FeBiGaO4 (Imma)

The starting structure is that of NiGa2O4 (Imma), with Ni replaced by Fe, and the Ga on one of its sites replaced by Bi.

VASP relaxed the atoms and the lattice in PBE+U, with PBE PAW potentials (O, Fe_pv, Ga_d, Bi), a 520 eV cutoff, Gaussian smearing of 0.05 eV, U = 5.3 eV on Fe d and 4×4×2 k-points along the computed cell's own vectors. r2SCAN was run once at that geometry, with no U, from the same starting spins. The spins are collinear and spin–orbit coupling is left out, so no moment has an orbital part. An atom's moment is the part within a sphere round it, so the atoms' moments needn't add up to the cell's. In a test, such moments on V to Ni lay typically 0.2 to 0.4 μB from measured ordered moments. In a test, a search of spin orders like the one below ended with antiparallel spins for three in four known antiferromagnets, and with parallel ones for seven in eight ferromagnets.

Computing times, on virtual CPUs of a shared Intel Xeon server
Method | k-points | Work | Runs | Total CPU time
PBE+U (VASP) | 4×4×2 | 1 cell of 28 atoms, relaxed | 8 | 5 h
r2SCAN (VASP) | 4×4×2 | 1 cell of 28 atoms, fixed geometry | 1 | 94 min
A total includes any relaxation, mostly from another method's geometry, and further runs for band edges, spin states, other properties or references, whose cells and meshes can differ.

The PBE+U formation energy is against the pure elements, each relaxed by the same method but with no U on Fe. It includes the fitted corrections of Wang et al. (2021) that the Materials Project uses: −0.687 eV for each O and −2.256 eV for each Fe. In a test on known compounds, such values lay typically 0.05 eV per atom from measured enthalpies, and over 0.18 in one case of ten. It doesn't show whether the crystal is stable against other compounds.

The crystal is orthorhombic (Imma). Its 28-atom cell in POSCAR format:
FeBiGaO4
1.0
6.4049 0 0
-3.2025 3.263 4.4881
0 -6.5259 8.9762
O Fe Ga Bi
16 4 4 4
Direct
0.3685 0.737 0.8686
0.6186 0.2372 0.6185
0.3814 0.7628 0.3815
0.6315 0.263 0.1314
0.8864 0.2397 0.8698
0.3532 0.2397 0.8698
0.6468 0.7603 0.1302
0.1136 0.7603 0.1302
0.8685 0.737 0.3686
0.1186 0.2372 0.1185
0.8814 0.7628 0.8815
0.1315 0.263 0.6314
0.3864 0.2397 0.3698
0.8532 0.2397 0.3698
0.1468 0.7603 0.6302
0.6136 0.7603 0.6302
0.25 0 0.25
0.25 0 0.75
0.75 0 0.75
0.75 0 0.25
0.8137 0.6275 0.0637
0.1863 0.3725 0.9363
0.3137 0.6275 0.5637
0.6863 0.3725 0.4363
0.5 0 0
0.25 0.5 0.25
0 0 0.5
0.75 0.5 0.75

Spin moments in μB, in the same order of atoms:
PBE+U: −0.04 −0.04 0.04 0.04 −0.02 −0.02 0.02 0.02 0.04 0.04 −0.04 −0.04 0.02 0.02 −0.02 −0.02 3.75 −3.75 −3.75 3.75 0.01 −0.01 −0.01 0.01 0.00 −0.01 0.00 0.01
r2SCAN: −0.08 −0.08 0.08 0.08 −0.04 −0.04 0.04 0.04 0.08 0.08 −0.08 −0.08 0.04 0.04 −0.04 −0.04 3.65 −3.65 −3.65 3.65 0.00 0.00 0.00 0.00 0.00 −0.02 0.00 0.02

Net spin moment of the 28-atom cell: PBE+U gives 0.00 μB, r2SCAN gives 0.00 μB
Formation energy: PBE+U gives −1.704 eV/atom
Volume: PBE+U gives 13.40 Å³ per atom

In PBE+U the state given has antiparallel spins that cancel, and a gap at the computed k-points. Its spins started with sizes of 5 μB on Fe. The cell was doubled to hold this order. The crystal was first relaxed from a start with parallel spins, and two other patterns of signs were then tried at that geometry. The lower lay 3 meV per atom of Fe below the first state, so it was relaxed in its turn and is the one given. The first had parallel spins, with a net moment of 16.00 μB for this cell. So small a difference leaves the true order open. The relaxation kept the symmetry of the atoms and their starting spins. Any distortions of under 0.02 Å were then averaged out.